Relaxed structures: GaS

In GaS, one S atom in 16 was replaced by In or Pb. All runs used one cell of 32 atoms, in which the atoms and the lattice relaxed.

In substituting for S in GaS (P63/mmc), 1 in 16, spin-polarized, relaxed in r2SCAN+D3(BJ) (VASP):
{"group": "P3m1", "cell": {"a": 7.107, "c": 16.625}, "sites": [["Ga", "1b", "1/3", "2/3", 0.192], ["Ga", "1b", "1/3", "2/3", 0.3394], ["Ga", "1b", "1/3", "2/3", 0.6615], ["Ga", "1b", "1/3", "2/3", 0.8076], ["Ga", "3d", 0.3155, 0.1578, 0.1958], ["Ga", "3d", 0.3341, 0.167, 0.6641], ["Ga", "3d", 0.3355, 0.1678, 0.8107], ["Ga", "3d", 0.3364, 0.1682, 0.3427], ["In", "1a", 0, 0, 0.0452], ["S", "1a", 0, 0, 0.4068], ["S", "1c", "2/3", "1/3", 0.5987], ["S", "1c", "2/3", "1/3", 0.8779], ["S", "3d", 0.0038, 0.5019, 0.4079], ["S", "3d", 0.1658, 0.3315, 0.5988], ["S", "3d", 0.168, 0.336, 0.8748], ["S", "3d", 0.5016, 0.0032, 0.1289]]}

In substituting for S in GaS (P63/mmc), 1 in 16, spin-polarized, relaxed in rev-vdW-DF2 (VASP):
{"group": "P3m1", "cell": {"a": 7.166, "c": 16.288}, "sites": [["Ga", "1b", "1/3", "2/3", 0.1865], ["Ga", "1b", "1/3", "2/3", 0.3387], ["Ga", "1b", "1/3", "2/3", 0.6622], ["Ga", "1b", "1/3", "2/3", 0.8122], ["Ga", "3d", 0.317, 0.1585, 0.1904], ["Ga", "3d", 0.334, 0.167, 0.6647], ["Ga", "3d", 0.3356, 0.1678, 0.8155], ["Ga", "3d", 0.3383, 0.1692, 0.342], ["In", "1a", 0, 0, 0.0419], ["S", "1a", 0, 0, 0.4073], ["S", "1c", "2/3", "1/3", 0.5972], ["S", "1c", "2/3", "1/3", 0.8855], ["S", "3d", 0.0045, 0.5023, 0.4102], ["S", "3d", 0.1657, 0.3315, 0.5971], ["S", "3d", 0.1681, 0.3362, 0.8823], ["S", "3d", 0.5015, 0.003, 0.1206]]}

Pb substituting for S in GaS (P63/mmc), 1 in 16, spin-polarized, relaxed in r2SCAN+D3(BJ) (VASP):
{"group": "P3m1", "cell": {"a": 7.144, "c": 16.19}, "sites": [["Ga", "1b", "1/3", "2/3", 0.1849], ["Ga", "1b", "1/3", "2/3", 0.3362], ["Ga", "1b", "1/3", "2/3", 0.6646], ["Ga", "1b", "1/3", "2/3", 0.8146], ["Ga", "3d", 0.3218, 0.1609, 0.1886], ["Ga", "3d", 0.334, 0.167, 0.6656], ["Ga", "3d", 0.3353, 0.1676, 0.8162], ["Ga", "3d", 0.3353, 0.1677, 0.3391], ["Pb", "1a", 0, 0, 0.0609], ["S", "1a", 0, 0, 0.4048], ["S", "1c", "2/3", "1/3", 0.5993], ["S", "1c", "2/3", "1/3", 0.8845], ["S", "3d", 0.0029, 0.5014, 0.4053], ["S", "3d", 0.1663, 0.3325, 0.5997], ["S", "3d", 0.1675, 0.3351, 0.8821], ["S", "3d", 0.5012, 0.0024, 0.1202]]}

Pb substituting for S in GaS (P63/mmc), 1 in 16, spin-polarized, relaxed in rev-vdW-DF2 (VASP):
{"group": "P3m1", "cell": {"a": 7.195, "c": 16.053}, "sites": [["Ga", "1b", "1/3", "2/3", 0.1821], ["Ga", "1b", "1/3", "2/3", 0.3361], ["Ga", "1b", "1/3", "2/3", 0.6637], ["Ga", "1b", "1/3", "2/3", 0.8161], ["Ga", "3d", 0.3196, 0.1598, 0.1866], ["Ga", "3d", 0.334, 0.167, 0.6655], ["Ga", "3d", 0.3357, 0.1678, 0.8185], ["Ga", "3d", 0.3357, 0.1679, 0.3397], ["Pb", "1a", 0, 0, 0.0561], ["S", "1a", 0, 0, 0.407], ["S", "1c", "2/3", "1/3", 0.5973], ["S", "1c", "2/3", "1/3", 0.8889], ["S", "3d", 0.0035, 0.5017, 0.4077], ["S", "3d", 0.166, 0.332, 0.5976], ["S", "3d", 0.1678, 0.3356, 0.886], ["S", "3d", 0.5014, 0.0029, 0.1161]]}
